Relaxed structures: MgCd2SSe2

In MgCd2SSe2, a fraction x of the S atoms was replaced by Te. Every composition used one cell of 12 atoms with 2 of these sites, and the atoms and the lattice relaxed.

MgCd2SSe2 (Immm), relaxed in PBEsol0+SOC (our DFT code):
{"group": "Immm", "cell": {"a": 3.878, "b": 5.476, "c": 11.66}, "sites": [["Cd", "4i", 0, 0, 0.1597], ["Mg", "2c", 0, 0, 0.5], ["S", "2b", 0, 0.5, 0.5], ["Se", "4j", 0, 0.5, 0.1627]]}

MgCd2SSe2 (Immm), relaxed in LDA (CP2K):
{"group": "Immm", "cell": {"a": 3.885, "b": 5.459, "c": 11.647}, "sites": [["Cd", "4i", 0, 0, 0.1597], ["Mg", "2c", 0, 0, 0.5], ["S", "2b", 0, 0.5, 0.5], ["Se", "4j", 0, 0.5, 0.1638]]}

Mg2Cd4TeSSe4 (C2/m), relaxed in PBEsol (our DFT code):
{"group": "C2/m", "cell": {"a": 6.882, "b": 11.911, "c": 6.857, "beta": 109.45}, "sites": [["Cd", "8j", 0.2372, 0.3292, 0.743], ["Mg", "4i", 0.2244, 0.5, 0.2616], ["S", "2d", 0, 0.5, 0.5], ["Se", "4g", 0, 0.3391, 0], ["Se", "4h", 0, 0.162, 0.5], ["Te", "2a", 0, 0, 0]]}

Mg2Cd4TeSSe4 (C2/m), relaxed in PBEsol0+SOC (our DFT code):
{"group": "C2/m", "cell": {"a": 6.862, "b": 11.87, "c": 6.84, "beta": 109.44}, "sites": [["Cd", "8j", 0.2376, 0.3293, 0.7435], ["Mg", "4i", 0.2253, 0.5, 0.2617], ["S", "2d", 0, 0.5, 0.5], ["Se", "4g", 0, 0.3392, 0], ["Se", "4h", 0, 0.1626, 0.5], ["Te", "2a", 0, 0, 0]]}

Mg2Cd4TeSSe4 (C2/m), relaxed in LDA (CP2K):
{"group": "C2/m", "cell": {"a": 6.856, "b": 11.869, "c": 6.83, "beta": 109.41}, "sites": [["Cd", "8j", 0.2375, 0.3295, 0.7431], ["Mg", "4i", 0.2238, 0.5, 0.2608], ["S", "2d", 0, 0.5, 0.5], ["Se", "4g", 0, 0.338, 0], ["Se", "4h", 0, 0.1628, 0.5], ["Te", "2a", 0, 0, 0]]}

MgCd2TeSe2 (C2/m), relaxed in r2SCAN (our DFT code):
{"group": "C2/m", "cell": {"a": 7.091, "b": 12.206, "c": 4.054, "beta": 124.87}, "sites": [["Cd", "4g", 0, 0.1801, 0], ["Mg", "2b", 0, 0.5, 0], ["Se", "4h", 0, 0.3396, 0.5], ["Te", "2c", 0, 0, 0.5]]}

MgCd2TeSe2 (C2/m), relaxed in PBEsol (our DFT code):
{"group": "C2/m", "cell": {"a": 7.022, "b": 12.112, "c": 4.005, "beta": 124.75}, "sites": [["Cd", "4g", 0, 0.1804, 0], ["Mg", "2b", 0, 0.5, 0], ["Se", "4h", 0, 0.3395, 0.5], ["Te", "2c", 0, 0, 0.5]]}
